MnNi4B2Ge (I4/mcm)

The starting structure is that of MnFe4B2Si (I4/mcm), with Fe replaced by Ni, and Si replaced by Ge.

Method
VASP relaxed the atoms and the lattice in PBE, with PBE PAW potentials (B, Mn_pv, Ni_pv, Ge_d), a 520 eV cutoff, Gaussian smearing of 0.1 eV and 7×7×7 k-points along the computed cell's own vectors. The spins are collinear and spin–orbit coupling is left out, so no moment has an orbital part. An atom's moment is the part within a sphere round it, so the atoms' moments needn't add up to the cell's. In a test, such moments on V to Ni lay typically 0.2 to 0.4 μB from measured ordered moments. In a test, a search of spin orders like the one below ended with antiparallel spins for three in four known antiferromagnets, and with parallel ones for seven in eight ferromagnets.

Computing times, on virtual CPUs of a shared server
Method | k-points | Work | Runs | Total CPU time
PBE (VASP) | 7×7×7 | 1 cell of 16 atoms, relaxed | 4 | 1.9 h
A total includes any relaxation, mostly from another method's geometry, and further runs for band edges, spin states, other properties or references, whose cells and meshes can differ.

The PBE formation energy is against the pure elements, each relaxed by the same method, and has no fitted corrections. In a test on known compounds, such values lay typically 0.05 eV per atom from measured enthalpies, and over 0.18 in one case of ten. It doesn't show whether the crystal is stable against other compounds.

Results
Net spin moment of the 16-atom cell: PBE gives 5.52 μB
Formation energy: PBE gives −0.202 eV/atom
Volume: PBE gives 10.23 Å³ per atom

In PBE the state given has parallel spins, and no gap or one of under 0.1 eV. Its spins started with sizes of 4 μB on Mn and 1.5 μB on Ni. The crystal was first relaxed from a start with parallel spins, and one other pattern of signs was then tried at that geometry. The first state is the one given. The other had antiparallel spins that cancel, and lay 92 meV per atom of Mn above it. An order that wasn't tried may lie lower. The relaxation kept the symmetry of the atoms and their starting spins. Any distortions of under 0.02 Å were then averaged out.

Structure
The crystal is tetragonal, I4/mcm (No. 140), with a = 5.650 Å, c = 10.249 Å. These and the sites are of the conventional cell, and the computed one has 16 atoms.

Element | Site | Position | Spin moment in PBE (μB)
B | 8h | 0.1218, 0.3782, 0 | −0.04
Mn | 4c | 0, 0, 0 | 2.44
Ni | 16l | 0.3328, 0.1672, 0.1304 | 0.11
Ge | 4a | 0, 0, 1/4 | −0.04